Relaxed structures: ZrCoCu2

Films of ZrCoCu2 with (100) faces were cut to different thicknesses. Each has the bulk's composition, and bare surfaces. Indices refer to the conventional cell of the ordered crystal (I4/mmm). On the tetragonal axes of the simpler crystal in which Co and Zr aren't told apart, (100) is of the type {110}. The in-plane lattice was held at the bulk's, and all atoms relaxed.

The (100) surface of ZrCoCu2 (I4/mmm), 3.6 Å film, relaxed in PBEsol:
8
Lattice="3.5808 0 0 0 8.2413 0 0 0 14.7904" pbc="T T F"
Zr 1.79 4.121 6.247
Cu 0 1.846 6.625
Cu 0 6.395 6.625
Co 1.79 0 6.976
Co 0 4.121 7.814
Cu 1.79 2.274 8.165
Cu 1.79 5.967 8.165
Zr 0 0 8.543

The (100) surface of ZrCoCu2 (I4/mmm), 3.6 Å film, relaxed in r2SCAN:
8
Lattice="3.5992 0 0 0 8.2999 0 0 0 14.7904" pbc="T T F"
Zr 1.8 4.15 6.221
Cu 0 1.855 6.634
Cu 0 6.445 6.634
Co 1.8 0 7.007
Co 0 4.15 7.783
Cu 1.8 2.295 8.157
Cu 1.8 6.005 8.157
Zr 0 0 8.569

The (100) surface of ZrCoCu2 (I4/mmm), 5.4 Å film, spin-polarized, relaxed in PBEsol:
12
Lattice="3.5808 0 0 0 8.2413 0 0 0 16.5808" pbc="T T F"
Co 1.79 0 6.468
Zr 1.79 4.121 6.536
Cu 0 2.001 6.571
Cu 0 6.24 6.571
Zr 0 0 8.29
Cu 1.79 2.095 8.29
Co 0 4.121 8.29
Cu 1.79 6.146 8.29
Cu 0 2.001 10.01
Zr 1.79 4.121 10.044
Cu 0 6.24 10.01
Co 1.79 0 10.113

The (100) surface of ZrCoCu2 (I4/mmm), 5.4 Å film, spin-polarized, relaxed in r2SCAN:
12
Lattice="3.5992 0 0 0 8.2999 0 0 0 16.5808" pbc="T T F"
Co 1.8 0 6.333
Zr 1.8 4.15 6.506
Cu 0 2.025 6.567
Cu 0 6.275 6.567
Zr 0 0 8.29
Cu 1.8 2.114 8.29
Co 0 4.15 8.29
Cu 1.8 6.186 8.29
Cu 0 2.025 10.014
Cu 0 6.275 10.014
Zr 1.8 4.15 10.074
Co 1.8 0 10.248

The (100) surface of ZrCoCu2 (I4/mmm), 7.2 Å film, relaxed in PBEsol:
16
Lattice="3.5808 0 0 0 8.2413 0 0 0 18.3712" pbc="T T F"
Zr 1.79 4.121 6.472
Co 1.79 0 6.646
Cu 0 1.975 6.567
Cu 0 6.266 6.567
Co 0 4.121 8.094
Zr 0 0 8.309
Cu 1.79 2.086 8.27
Cu 1.79 6.155 8.27
Cu 0 2.035 10.101
Zr 1.79 4.121 10.062
Cu 0 6.207 10.101
Co 1.79 0 10.277
Co 0 4.121 11.726
Cu 1.79 2.146 11.804
Cu 1.79 6.096 11.804
Zr 0 0 11.899

The (100) surface of ZrCoCu2 (I4/mmm), 7.2 Å film, relaxed in r2SCAN:
16
Lattice="3.5992 0 0 0 8.2999 0 0 0 18.3712" pbc="T T F"
Zr 1.8 4.15 6.453
Co 1.8 0 6.632
Cu 0 1.99 6.561
Cu 0 6.31 6.561
Co 0 4.15 8.073
Zr 0 0 8.307
Cu 1.8 2.1 8.263
Cu 1.8 6.2 8.263
Cu 0 2.05 10.108
Zr 1.8 4.15 10.064
Cu 0 6.25 10.108
Co 1.8 0 10.299
Co 0 4.15 11.739
Cu 1.8 2.16 11.81
Cu 1.8 6.14 11.81
Zr 0 0 11.918
